Relaxed structures: InAlPAs

One point defect at a time was put into strained InAlPAs: Al vacancy; P interstitial; As interstitial. The perfect cell has 28 atoms. Its lattice was held, and the atoms relaxed.

InAlPAs (R3m), under -1.5% of biaxial strain in the (0001) plane (on the ordered crystal's own axes), relaxed in PBEsol (VASP):
{"group": "R3m", "cell": {"a": 4.014, "c": 20.274}, "sites": [["Al", "3a", 0, 0, 0.0022], ["As", "3a", 0, 0, 0.8818], ["In", "3a", 0, 0, 0.4957], ["P", "3a", 0, 0, 0.3703]]}

A neutral Al vacancy in InAlPAs (R3m), under -1.5% of biaxial strain in the (0001) plane (on the ordered crystal's own axes), 28-atom cell, relaxed in PBEsol (VASP):
{"group": "R3", "cell": {"a": 10.619, "c": 20.274}, "sites": [["Al", "9b", 0.0516, 0.2392, 0.6615], ["Al", "9b", 0.1398, 0.7154, 0.9984], ["As", "3a", 0, 0, 0.9897], ["As", "9b", 0.0684, 0.2537, 0.5404], ["As", "9b", 0.1398, 0.7317, 0.8773], ["In", "3a", 0, 0, 0.4913], ["In", "9b", 0.062, 0.2443, 0.1634], ["In", "9b", 0.1824, 0.1482, 0.8248], ["P", "3a", 0, 0, 0.3646], ["P", "9b", 0.0457, 0.2331, 0.0363], ["P", "9b", 0.1471, 0.7169, 0.3653]]}

A neutral P interstitial in InAlPAs (R3m), under -1.5% of biaxial strain in the (0001) plane (on the ordered crystal's own axes), 28-atom cell, spin-polarized, relaxed in PBEsol (VASP):
29
Lattice="-6.0204 -1.1586 6.7582 2.0068 5.7931 6.7582 -4.0136 4.6345 -6.7582" pbc="T T T"
As -5.98 3.394 -2.422
As -4.035 6.934 -2.371
As -1.999 3.334 -2.335
Al -5.704 3.197 -0.021
Al -1.897 3.378 0.102
Al -4.041 6.818 0.054
Al -2.067 10.384 0.131
P -3.9 4.531 0.725
P -2.125 8.051 0.721
P -2.09 1.072 0.77
P -7.762 3.481 0.992
In -6.006 1.12 3.247
In -3.964 4.573 3.243
In -1.986 8.021 3.238
In -1.977 1.09 3.287
In 0.088 4.616 3.275
In -6.037 8.069 3.309
In -8.025 4.537 3.421
As -3.994 2.27 4.332
As -5.973 5.737 4.332
As -1.965 5.712 4.35
Al -4.033 2.632 6.732
Al -1.976 5.651 6.792
Al -6.097 5.882 6.778
P -1.946 3.402 7.536
P -6.064 3.624 7.5
P -3.951 6.729 7.478
P -4.837 0.733 7.757
As -3.971 4.636 11.192

A neutral As interstitial in InAlPAs (R3m), under -1.5% of biaxial strain in the (0001) plane (on the ordered crystal's own axes), 28-atom cell, spin-polarized, relaxed in PBEsol (VASP):
29
Lattice="-6.0204 -1.1586 6.7582 2.0068 5.7931 6.7582 -4.0136 4.6345 -6.7582" pbc="T T T"
As -5.957 3.398 -2.446
As -1.994 3.365 -2.352
As -4.081 6.968 -2.341
Al -5.594 3.17 -0.069
Al -1.869 3.376 0.088
Al -4.045 6.813 0.075
P -3.853 4.531 0.73
P -2.122 8.056 0.699
P -2.124 1.076 0.763
As -7.703 3.339 1.029
In -6.005 1.134 3.229
In -3.964 4.56 3.248
In -1.965 8.03 3.213
In -1.979 1.097 3.278
In 0.081 4.627 3.263
In -6.036 8.08 3.328
In -8.059 4.606 3.468
As -3.996 2.259 4.341
As -5.961 5.746 4.337
As -1.969 5.725 4.335
Al -4.036 2.574 6.749
Al -1.97 5.606 6.773
Al -6.083 5.887 6.774
Al 1.893 5.768 6.869
P -6.045 3.622 7.49
P -3.92 6.705 7.459
P -1.958 3.372 7.554
P -4.874 0.695 7.799
As -3.983 4.65 11.18
